Relaxed structures: Hf2ZrN4

One point defect at a time was put into Hf2ZrN4: N vacancy (next to 3 Hf and 2 Zr); Hf-on-Zr antisite. The perfect cell has 42 atoms. Its lattice was held, and the atoms relaxed.

Hf2ZrN4 (Cmcm), relaxed in r2SCAN:
{"group": "Cmcm", "cell": {"a": 3.105, "b": 10.361, "c": 10.425}, "sites": [["Hf", "8f", 0, 0.3684, 0.0727], ["N", "4a", 0, 0, 0], ["N", "4c", 0, 0.4727, 0.25], ["N", "8f", 0, 0.27, 0.6205], ["Zr", "4c", 0, 0.1151, 0.25]]}

Hf2ZrN4 (Cmcm), relaxed in r2SCAN+D3(BJ):
{"group": "Cmcm", "cell": {"a": 3.096, "b": 10.339, "c": 10.387}, "sites": [["Hf", "8f", 0, 0.3683, 0.0727], ["N", "4a", 0, 0, 0], ["N", "4c", 0, 0.4724, 0.25], ["N", "8f", 0, 0.2702, 0.6207], ["Zr", "4c", 0, 0.1151, 0.25]]}

A neutral N vacancy (next to 3 Hf and 2 Zr) in Hf2ZrN4 (Cmcm), 42-atom cell, spin-polarized, relaxed in r2SCAN:
41
Lattice="4.6572 5.1806 0 -4.6572 5.1806 0 0 0 10.4251" pbc="T T T"
N -0.002 0.019 0.001
N -1.551 5.199 0.001
N 1.552 5.218 0.039
Hf -3.105 3.827 0.73
Hf 0.003 3.846 0.761
Hf 3.102 3.846 0.761
N 1.552 2.381 1.25
N -1.553 2.388 1.253
N 0.001 7.569 1.253
Zr -0.007 1.222 2.574
N -3.105 4.878 2.606
N -0.011 4.883 2.62
N 3.116 4.883 2.62
Zr -1.545 6.403 2.574
Zr 1.552 6.378 2.588
N 1.552 2.349 3.95
N -1.577 2.366 3.97
N 0.024 7.547 3.97
Hf -3.105 3.841 4.379
Hf 0.006 3.783 4.452
Hf 3.099 3.783 4.452
N 1.552 5.158 5.242
N -1.548 5.147 5.266
N -0.005 10.328 5.266
Hf -0.063 6.46 5.94
Hf 3.168 6.46 5.94
Hf -3.105 6.522 6.002
N -0.016 2.784 6.47
N -1.536 7.964 6.47
Zr -1.504 4.023 7.846
Zr 1.552 3.961 7.795
N -3.105 5.459 7.824
N 0.02 5.497 7.826
N 3.084 5.497 7.826
Zr -0.048 9.203 7.846
N 1.552 7.998 9.112
N 0.008 2.83 9.162
N -1.56 8.011 9.162
Hf -3.105 6.562 9.672
Hf 0.001 6.565 9.669
Hf 3.104 6.565 9.669

A neutral N vacancy (next to 3 Hf and 2 Zr) in Hf2ZrN4 (Cmcm), 42-atom cell, spin-polarized, relaxed in PBEsol:
41
Lattice="4.6331 5.1573 0 -4.6331 5.1573 0 0 0 10.3471" pbc="T T T"
N 1.544 5.204 0.053
Hf -3.089 3.81 0.713
Hf 0.004 3.83 0.756
Hf 3.085 3.83 0.756
N -1.545 2.372 1.253
N 1.544 2.364 1.25
N 0 7.53 1.253
Zr -0.008 1.222 2.552
N -3.089 4.849 2.582
N -0.015 4.857 2.603
N 3.104 4.857 2.603
Zr 1.544 6.349 2.555
Zr -1.536 6.379 2.552
N 1.544 2.331 3.911
N -1.571 2.352 3.931
N 0.027 7.51 3.931
Hf -3.089 3.826 4.335
Hf 0.008 3.759 4.417
Hf 3.081 3.759 4.417
N -1.54 5.115 5.239
N 1.544 5.13 5.207
N -0.004 10.273 5.239
Hf -0.068 6.427 5.892
Hf 3.157 6.426 5.892
Hf -3.089 6.492 5.965
N -0.02 2.771 6.433
N -1.525 7.928 6.433
Zr 1.544 3.936 7.73
Zr -1.487 4.016 7.808
N -3.089 5.439 7.77
N 0.028 5.481 7.768
N 3.061 5.481 7.768
Zr -0.057 9.173 7.808
N 1.544 7.969 9.024
N 0.009 2.827 9.084
N -1.554 7.985 9.084
Hf -3.089 6.538 9.598
Hf 0 6.537 9.598
Hf 3.089 6.537 9.598
N -0.001 0.015 10.336
N -1.543 5.172 10.336

A neutral N vacancy (next to 3 Hf and 2 Zr) in Hf2ZrN4 (Cmcm), 42-atom cell, spin-polarized, relaxed in r2SCAN+D3(BJ):
41
Lattice="4.6445 5.1697 0 -4.6445 5.1697 0 0 0 10.387" pbc="T T T"
N -0.001 0.023 0.006
N -1.547 5.193 0.006
N 1.548 5.21 0.04
Hf -3.096 3.821 0.728
Hf 0.003 3.839 0.757
Hf 3.093 3.839 0.757
N -1.55 2.383 1.249
N 1.548 2.377 1.247
N 0.002 7.553 1.249
Zr -0.007 1.218 2.563
N -3.096 4.865 2.599
N -0.011 4.87 2.611
N 3.108 4.87 2.611
Zr -1.542 6.388 2.563
Zr 1.548 6.364 2.578
N 1.548 2.34 3.934
N -1.572 2.358 3.953
N 0.024 7.528 3.953
Hf -3.096 3.829 4.368
Hf 0.006 3.773 4.435
Hf 3.091 3.773 4.435
N 1.548 5.145 5.224
N -1.543 5.132 5.252
N -0.005 10.302 5.252
Hf -0.06 6.447 5.919
Hf 3.157 6.447 5.919
Hf -3.096 6.509 5.979
N -0.016 2.778 6.447
N -1.532 7.948 6.447
Zr -1.502 4.014 7.81
Zr 1.548 3.954 7.766
N -3.096 5.449 7.796
N 0.02 5.487 7.798
N 3.076 5.487 7.798
Zr -0.046 9.183 7.81
N 0.008 2.827 9.126
N -1.556 7.996 9.126
N 1.548 7.984 9.072
Hf -3.096 6.549 9.636
Hf 0.001 6.554 9.633
Hf 3.096 6.554 9.633

A neutral Hf-on-Zr antisite in Hf2ZrN4 (Cmcm), 42-atom cell, relaxed in r2SCAN:
{"group": "Amm2", "cell": {"a": 10.425, "b": 9.314, "c": 10.361}, "sites": [["Hf", "2a", 0, 0, 0.451], ["Hf", "4c", 0.1777, 0, 0.7018], ["Hf", "4c", 0.3227, 0, 0.9653], ["Hf", "8f", 0.1768, 0.1666, 0.2017], ["Hf", "8f", 0.3226, 0.1666, 0.4646], ["N", "2a", 0, 0, 0.8058], ["N", "2b", 0.5, 0, 0.8605], ["N", "4c", 0.1295, 0, 0.0634], ["N", "4c", 0.2514, 0, 0.3326], ["N", "4c", 0.3705, 0, 0.6033], ["N", "4d", 0, 0.1647, 0.3071], ["N", "4e", 0.5, 0.1671, 0.3607], ["N", "8f", 0.129, 0.1656, 0.5629], ["N", "8f", 0.2494, 0.1668, 0.8335], ["N", "8f", 0.3703, 0.1669, 0.1033], ["Zr", "2b", 0.5, 0, 0.2189], ["Zr", "4d", 0, 0.1671, 0.9477], ["Zr", "4e", 0.5, 0.1666, 0.7178]]}

A neutral Hf-on-Zr antisite in Hf2ZrN4 (Cmcm), 42-atom cell, relaxed in PBEsol:
{"group": "Amm2", "cell": {"a": 10.347, "b": 9.266, "c": 10.315}, "sites": [["Hf", "2a", 0, 0, 0.4515], ["Hf", "4c", 0.1775, 0, 0.7019], ["Hf", "4c", 0.323, 0, 0.9652], ["Hf", "8f", 0.1766, 0.1667, 0.2017], ["Hf", "8f", 0.3229, 0.1666, 0.4646], ["N", "2a", 0, 0, 0.805], ["N", "2b", 0.5, 0, 0.8614], ["N", "4c", 0.1282, 0, 0.0627], ["N", "4c", 0.2513, 0, 0.3326], ["N", "4c", 0.3718, 0, 0.6039], ["N", "4d", 0, 0.1649, 0.3062], ["N", "4e", 0.5, 0.1671, 0.3615], ["N", "8f", 0.1278, 0.1658, 0.5624], ["N", "8f", 0.2494, 0.1667, 0.8335], ["N", "8f", 0.3716, 0.1669, 0.1039], ["Zr", "2b", 0.5, 0, 0.2181], ["Zr", "4d", 0, 0.1669, 0.9485], ["Zr", "4e", 0.5, 0.1666, 0.7172]]}

A neutral Hf-on-Zr antisite in Hf2ZrN4 (Cmcm), 42-atom cell, relaxed in r2SCAN+D3(BJ):
{"group": "Amm2", "cell": {"a": 10.387, "b": 9.289, "c": 10.339}, "sites": [["Hf", "2a", 0, 0, 0.4509], ["Hf", "4c", 0.1777, 0, 0.7018], ["Hf", "4c", 0.3227, 0, 0.9654], ["Hf", "8f", 0.1768, 0.1667, 0.2016], ["Hf", "8f", 0.3226, 0.1666, 0.4647], ["N", "2a", 0, 0, 0.8056], ["N", "2b", 0.5, 0, 0.8608], ["N", "4c", 0.1293, 0, 0.0632], ["N", "4c", 0.2514, 0, 0.3326], ["N", "4c", 0.3707, 0, 0.6035], ["N", "4d", 0, 0.1647, 0.3069], ["N", "4e", 0.5, 0.1671, 0.3609], ["N", "8f", 0.1288, 0.1656, 0.5628], ["N", "8f", 0.2494, 0.1668, 0.8335], ["N", "8f", 0.3705, 0.1669, 0.1034], ["Zr", "2b", 0.5, 0, 0.2189], ["Zr", "4d", 0, 0.1671, 0.9477], ["Zr", "4e", 0.5, 0.1666, 0.7178]]}
